Relaxed structures: Ti2MoAlC2

One point defect at a time was put into Ti2MoAlC2: Al vacancy; Ti-on-Al antisite; Al-on-Ti antisite (3-fold site). The perfect cell has 48 atoms. Its lattice was held, and the atoms relaxed.

A neutral Al vacancy in Ti2MoAlC2 (P63mc), 48-atom cell, relaxed in r2SCAN:
{"group": "P3m1", "cell": {"a": 6.079, "c": 18.524}, "sites": [["Al", "1b", "1/3", "2/3", 0.7481], ["Al", "3d", 0.3332, 0.1666, 0.748], ["Al", "3d", 0.3388, 0.1694, 0.2478], ["C", "1a", 0, 0, 0.5675], ["C", "1a", 0, 0, 0.9315], ["C", "1c", "2/3", "1/3", 0.071], ["C", "1c", "2/3", "1/3", 0.4279], ["C", "3d", 0.0001, 0.5, 0.9311], ["C", "3d", 0.1664, 0.3327, 0.07], ["C", "3d", 0.167, 0.3341, 0.4282], ["C", "3d", 0.5, 0.0001, 0.5673], ["Mo", "1a", 0, 0, 0.1328], ["Mo", "1c", "2/3", "1/3", 0.6298], ["Mo", "3d", 0.1667, 0.3334, 0.6297], ["Mo", "3d", 0.5001, 0.0002, 0.1317], ["Ti", "1a", 0, 0, 0.3703], ["Ti", "1b", "1/3", "2/3", 0.0029], ["Ti", "1b", "1/3", "2/3", 0.5003], ["Ti", "1c", "2/3", "1/3", 0.872], ["Ti", "3d", 0.1665, 0.333, 0.872], ["Ti", "3d", 0.3326, 0.1663, 0.5007], ["Ti", "3d", 0.333, 0.1665, 0.0027], ["Ti", "3d", 0.5008, 0.0016, 0.3699]]}

A neutral Al vacancy in Ti2MoAlC2 (P63mc), 48-atom cell, relaxed in PBEsol:
{"group": "P3m1", "cell": {"a": 6.045, "c": 18.404}, "sites": [["Al", "1a", 0, 0, 0.7484], ["Al", "3d", 0.0037, 0.5018, 0.2481], ["Al", "3d", 0.5001, 0.0002, 0.7483], ["C", "1b", "1/3", "2/3", 0.071], ["C", "1b", "1/3", "2/3", 0.4282], ["C", "1c", "2/3", "1/3", 0.5673], ["C", "1c", "2/3", "1/3", 0.9318], ["C", "3d", 0.1667, 0.3333, 0.9315], ["C", "3d", 0.1667, 0.3334, 0.5671], ["C", "3d", 0.3325, 0.1662, 0.4284], ["C", "3d", 0.3337, 0.1669, 0.0699], ["Mo", "1b", "1/3", "2/3", 0.6294], ["Mo", "1c", "2/3", "1/3", 0.1322], ["Mo", "3d", 0.1669, 0.3339, 0.1315], ["Mo", "3d", 0.3334, 0.1667, 0.6293], ["Ti", "1a", 0, 0, 0.0028], ["Ti", "1a", 0, 0, 0.5], ["Ti", "1b", "1/3", "2/3", 0.8723], ["Ti", "1c", "2/3", "1/3", 0.3705], ["Ti", "3d", 0.1674, 0.3348, 0.3699], ["Ti", "3d", 0.3336, 0.1668, 0.8723], ["Ti", "3d", 0.5001, 0.0003, 0.0026], ["Ti", "3d", 0.5002, 0.0005, 0.5004]]}

A neutral Ti-on-Al antisite in Ti2MoAlC2 (P63mc), 48-atom cell, relaxed in r2SCAN:
{"group": "P3m1", "cell": {"a": 6.079, "c": 18.524}, "sites": [["Al", "1a", 0, 0, 0.7486], ["Al", "3d", 0.0003, 0.5002, 0.7486], ["Al", "3d", 0.0074, 0.5037, 0.2484], ["C", "1b", "1/3", "2/3", 0.0664], ["C", "1b", "1/3", "2/3", 0.4322], ["C", "1c", "2/3", "1/3", 0.5696], ["C", "1c", "2/3", "1/3", 0.929], ["C", "3d", 0.1666, 0.3332, 0.5695], ["C", "3d", 0.1667, 0.3333, 0.9294], ["C", "3d", 0.3345, 0.1672, 0.4316], ["C", "3d", 0.3351, 0.1675, 0.0672], ["Mo", "1b", "1/3", "2/3", 0.6316], ["Mo", "1c", "2/3", "1/3", 0.1301], ["Mo", "3d", 0.1668, 0.3336, 0.1289], ["Mo", "3d", 0.333, 0.1665, 0.632], ["Ti", "1a", 0, 0, 0.0003], ["Ti", "1a", 0, 0, 0.2427], ["Ti", "1a", 0, 0, 0.5032], ["Ti", "1b", "1/3", "2/3", 0.8702], ["Ti", "1c", "2/3", "1/3", 0.3708], ["Ti", "3d", 0.1669, 0.3337, 0.3733], ["Ti", "3d", 0.333, 0.1665, 0.8701], ["Ti", "3d", 0.5004, 0.0008, 0], ["Ti", "3d", 0.5004, 0.0008, 0.5029]]}

A neutral Ti-on-Al antisite in Ti2MoAlC2 (P63mc), 48-atom cell, relaxed in PBEsol:
{"group": "P3m1", "cell": {"a": 6.045, "c": 18.404}, "sites": [["Al", "1a", 0, 0, 0.7489], ["Al", "3d", 0.0002, 0.5001, 0.7489], ["Al", "3d", 0.0058, 0.5029, 0.2486], ["C", "1b", "1/3", "2/3", 0.0666], ["C", "1b", "1/3", "2/3", 0.4321], ["C", "1c", "2/3", "1/3", 0.5693], ["C", "1c", "2/3", "1/3", 0.9294], ["C", "3d", 0.1666, 0.3333, 0.5692], ["C", "3d", 0.1667, 0.3334, 0.9298], ["C", "3d", 0.3342, 0.1671, 0.4316], ["C", "3d", 0.3348, 0.1674, 0.0673], ["Mo", "1b", "1/3", "2/3", 0.6312], ["Mo", "1c", "2/3", "1/3", 0.1296], ["Mo", "3d", 0.1669, 0.3339, 0.1288], ["Mo", "3d", 0.333, 0.1665, 0.6314], ["Ti", "1a", 0, 0, 0.0004], ["Ti", "1a", 0, 0, 0.2433], ["Ti", "1a", 0, 0, 0.5027], ["Ti", "1b", "1/3", "2/3", 0.8705], ["Ti", "1c", "2/3", "1/3", 0.371], ["Ti", "3d", 0.1669, 0.3337, 0.3731], ["Ti", "3d", 0.333, 0.1665, 0.8705], ["Ti", "3d", 0.5003, 0.0006, 0], ["Ti", "3d", 0.5004, 0.0007, 0.5025]]}

A neutral Al-on-Ti antisite (3-fold site) in Ti2MoAlC2 (P63mc), 48-atom cell, relaxed in r2SCAN:
{"group": "P3m1", "cell": {"a": 6.079, "c": 18.524}, "sites": [["Al", "1a", 0, 0, 0.3736], ["Al", "1b", "1/3", "2/3", 0.2482], ["Al", "1b", "1/3", "2/3", 0.7485], ["Al", "3d", 0.3286, 0.1643, 0.247], ["Al", "3d", 0.333, 0.1665, 0.7484], ["C", "1a", 0, 0, 0.5682], ["C", "1a", 0, 0, 0.9301], ["C", "1c", "2/3", "1/3", 0.0682], ["C", "1c", "2/3", "1/3", 0.4298], ["C", "3d", 0, 0.5, 0.5684], ["C", "3d", 0, 0.5, 0.9301], ["C", "3d", 0.1669, 0.3339, 0.068], ["C", "3d", 0.1682, 0.3365, 0.4305], ["Mo", "1a", 0, 0, 0.1303], ["Mo", "1c", "2/3", "1/3", 0.6313], ["Mo", "3d", 0, 0.5, 0.1308], ["Mo", "3d", 0.1663, 0.3327, 0.6308], ["Ti", "1b", "1/3", "2/3", 0.001], ["Ti", "1b", "1/3", "2/3", 0.5025], ["Ti", "1c", "2/3", "1/3", 0.8706], ["Ti", "3d", 0.0024, 0.5012, 0.3717], ["Ti", "3d", 0.1666, 0.3332, 0.8707], ["Ti", "3d", 0.3329, 0.1665, 0.5016], ["Ti", "3d", 0.3336, 0.1668, 0.0012]]}

A neutral Al-on-Ti antisite (3-fold site) in Ti2MoAlC2 (P63mc), 48-atom cell, relaxed in PBEsol:
{"group": "P3m1", "cell": {"a": 6.045, "c": 18.404}, "sites": [["Al", "1a", 0, 0, 0.3733], ["Al", "1b", "1/3", "2/3", 0.2484], ["Al", "1b", "1/3", "2/3", 0.7489], ["Al", "3d", 0.3299, 0.1649, 0.247], ["Al", "3d", 0.3331, 0.1665, 0.7488], ["C", "1a", 0, 0, 0.5682], ["C", "1a", 0, 0, 0.9303], ["C", "1c", "2/3", "1/3", 0.0679], ["C", "1c", "2/3", "1/3", 0.4303], ["C", "3d", 0, 0.5, 0.9302], ["C", "3d", 0.1669, 0.3338, 0.0678], ["C", "3d", 0.1684, 0.3368, 0.4309], ["C", "3d", 0.5, 0, 0.5684], ["Mo", "1a", 0, 0, 0.1298], ["Mo", "1c", "2/3", "1/3", 0.631], ["Mo", "3d", 0.0002, 0.5001, 0.1303], ["Mo", "3d", 0.1663, 0.3327, 0.6305], ["Ti", "1b", "1/3", "2/3", 0.0008], ["Ti", "1b", "1/3", "2/3", 0.5025], ["Ti", "1c", "2/3", "1/3", 0.8708], ["Ti", "3d", 0.0025, 0.5012, 0.372], ["Ti", "3d", 0.1666, 0.3332, 0.8708], ["Ti", "3d", 0.3331, 0.1665, 0.5015], ["Ti", "3d", 0.3336, 0.1668, 0.001]]}
